Monoclinic Ga2Al4P3As3 from first principles

The starting structure is that of AlP (F-43m), with 1/2 of the P replaced by As and 1/3 of the Al replaced by Ga in one ordered arrangement.

Method
r2SCAN: meta-GGA DFT (VASP), gave the structure
HSE06@PBE: hybrid DFT (GPAW), at the r2SCAN geometry
PBEsol: plane-wave DFT (VASP), relaxed for itself

Computing times, on virtual CPUs of a shared Intel Xeon server
Method | k-points | One run
r2SCAN (VASP) | 4×7×3 | not given
PBEsol (VASP) | 4×7×3 | not given
mBJ (VASP) | 4×7×3 | not given
HSE06@PBE (GPAW) | 2×4×2 | 87 s on 2 CPUs
One run is the wall time to compute the 12-atom cell from scratch, at fixed geometry with those k-points, plus any analysis of its bands, orbitals and charges, which differs between methods.

The formation energy's elemental references include orthorhombic P.

Structure
Monoclinic, Pm (No. 6), with a = 6.817 Å, b = 3.938 Å, c = 9.648 Å, β = 90.0°
Al 1a (0.007, 0, 0.004), 1b (0.492, 1/2, 0.002), 1b (0.167, 1/2, 0.334), 1b (0.834, 1/2, 0.662)
P 1a (0.332, 0, 0.413), 1b (0.166, 1/2, 0.087), 1b (0.835, 1/2, 0.417)
Ga 1a (0.667, 0, 0.339), 1a (0.333, 0, 0.658)
As 1a (0.667, 0, 0.085), 1a (0.001, 0, 0.750), 1b (0.499, 1/2, 0.748)

Stability
At 0 K, the machine-learned potential MACE-MPA-0+D3(BJ) finds no imaginary vibration in a supercell of 48 atoms.

Properties
Property | r2SCAN | HSE06@PBE | PBEsol
Band gap (eV) | 1.62 | 1.96 | 1.17
Formation energy (eV/atom) | −0.613 | n/a | −0.446
Volume per atom (Å³) | 21.58 | n/a | 21.56
Harmonic-mean electron mass (m_e) | 0.345 | n/a | 0.332
Harmonic-mean hole mass (m_e) | 0.27 | n/a | 0.23

In r2SCAN the gap is indirect; the valence edge is mainly As p.